Crystal record: Cd2MgZnS2Se2 (Fmm2)

This crystal was built from CdZnSSe (Pmm2; itself made from CdSe by substitution) by replacing 50% of the Zn by Mg in an ordered pattern.

How was it computed?
We optimised the atoms and lattice with plane-wave PBE in VASP, keeping the symmetry. We then ran the hybrid HSE06@PBE (GPAW) and r2SCAN (GPAW) on the result. For comparison we relaxed it with the machine-learned potential PET-OMat-S.

Computing times, on virtual CPUs of a shared server
Method | k-points | One run
PBE (VASP) | 5×5×5 | not given
r2SCAN (GPAW) | 5×5×5 | 9.1 min on 4 CPUs
HSE06@PBE (GPAW) | 3×3×3 | 3.4 min on 2 CPUs
PET-OMat-S | n/a | under 1 s on 1 CPU
One run is the wall time to compute the 8-atom cell from scratch, at fixed geometry with those k-points, plus any analysis of its bands, orbitals and charges, which differs between methods.

The formation energy's elemental references include the S8 molecule.

Where are the atoms?
Orthorhombic, Fmm2 (No. 42), with a = 8.294 Å, b = 8.362 Å, c = 11.776 Å
S 8d (0.242, 0, 0.3843)
Mg 4a (0, 0, 0.9932)
Zn 4a (0, 0, 0.4942)
Se 8c (0, 0.257, 0.1155)
Cd 8b (1/4, 1/4, 0.2565)

Mg has 2 S at 2.49 and 2 Se at 2.59 Å; Zn has 2 S at 2.39 and 2 Se at 2.49 Å; Cd has 2 S at 2.58 and 2 Se at 2.66 Å.

What is known of its stability?
At 0 K, PBE finds no imaginary vibration at the zone centre.

What does the calculation predict?
Band gap (eV): PBE gives 1.26, HSE06@PBE gives 2.11, r2SCAN gives 1.74
Formation energy (eV/atom): PBE gives −0.821, PET-OMat-S gives −0.827
Volume per atom (Å³): PBE gives 25.52, PET-OMat-S gives 25.58
Bulk modulus (GPa): PBE gives 53, PET-OMat-S gives 52
Harmonic-mean electron mass (m_e): PBE gives 0.139
Harmonic-mean hole mass (m_e): PBE gives 0.33
Shear modulus (GPa): PBE gives 19, PET-OMat-S gives 20
Debye temperature from elasticity (K): PBE gives 236, PET-OMat-S gives 240

In PBE the gap is direct in this ordered cell; the valence edge is mainly Se p and S p.